Relaxed structures: BeO

In BeO, a fraction x of the O atoms was replaced by Se. Every composition used one cell of 16 atoms with 8 of these sites, and the atoms and the lattice relaxed.

BeO (P63mc), relaxed in vdW-DF3-opt2 (Quantum ESPRESSO):
{"group": "P6_3mc", "cell": {"a": 2.704, "c": 4.394}, "sites": [["Be", "2b", "1/3", "2/3", 0.9998], ["O", "2b", "1/3", "2/3", 0.6222]]}

Be8SeO7 (P3m1), relaxed in vdW-DF3-opt2 (Quantum ESPRESSO):
{"group": "P3m1", "cell": {"a": 5.704, "c": 4.581}, "sites": [["Be", "1a", 0, 0, 0.8977], ["Be", "1c", "2/3", "1/3", 0.5117], ["Be", "3d", 0.0028, 0.5014, 0.0101], ["Be", "3d", 0.1913, 0.3826, 0.5195], ["O", "1c", "2/3", "1/3", 0.8875], ["O", "3d", 0.0035, 0.5017, 0.3842], ["O", "3d", 0.1771, 0.3543, 0.8749], ["Se", "1a", 0, 0, 0.3611]]}

Be8Se7O (P3m1), relaxed in vdW-DF3-opt2 (Quantum ESPRESSO):
{"group": "P3m1", "cell": {"a": 7.068, "c": 5.776}, "sites": [["Be", "1a", 0, 0, 0.9887], ["Be", "1c", "2/3", "1/3", 0.5812], ["Be", "3d", 0.1669, 0.3338, 0.4941], ["Be", "3d", 0.5295, 0.0589, 0.9869], ["O", "1c", "2/3", "1/3", 0.8828], ["Se", "1a", 0, 0, 0.3678], ["Se", "3d", 0.1687, 0.3375, 0.8745], ["Se", "3d", 0.508, 0.0161, 0.379]]}

BeSe (P63mc), relaxed in vdW-DF3-opt2 (Quantum ESPRESSO):
{"group": "P6_3mc", "cell": {"a": 3.633, "c": 6.0}, "sites": [["Be", "2b", "1/3", "2/3", 0.0023], ["Se", "2b", "1/3", "2/3", 0.3757]]}
